Ta2MoSi6 (Immm)

This crystal was derived from W2MoSi6 (Immm; itself made from WSi2 by substitution) by replacing W by Ta.

PBE: plane-wave DFT (GPAW), gave the structure
PET-OMat-S: machine-learned potential, relaxed for itself

Computing times, on virtual CPUs of a shared server
Method | k-points | One run
PBE (GPAW) | 11×11×11 | 4.6 min on 8 CPUs
LAK (VASP) | 11×11×11 | not given
PET-OMat-S | n/a | under 1 s on 1 CPU
One run is the wall time to compute the 9-atom cell from scratch, at fixed geometry with those k-points, plus any analysis of its bands, orbitals and charges, which differs between methods.

The density of states is a broadened average over interpolated bands, and can be 20% or more from the value at the Fermi level itself.

data_Ta2MoSi6
_symmetry_space_group_name_H-M 'Immm'
_symmetry_Int_Tables_number 71
_cell_length_a 3.262
_cell_length_b 8.1
_cell_length_c 9.821
_cell_angle_alpha 90
_cell_angle_beta 90
_cell_angle_gamma 90
loop_
_atom_site_label
_atom_site_fract_x
_atom_site_fract_y
_atom_site_fract_z
Si1 0 0.334 0.3375
Si2 0 0.3316 0
Mo1 0 0 0
Ta1 0 0 0.333

Method | Formation energy (eV/atom) | Volume per atom (Å³) | Bulk modulus (GPa) | Density of states at E_F (states/eV per atom)
PBE | −0.424 | 14.42 | n/a | 0.28
PET-OMat-S | −0.423 | 14.36 | 184 | n/a

It has no band gap in PBE, and the states at the Fermi level are mainly Ta d and Mo d.

At 0 K, PET-OMat-S finds no imaginary vibration in a supercell of 18 atoms.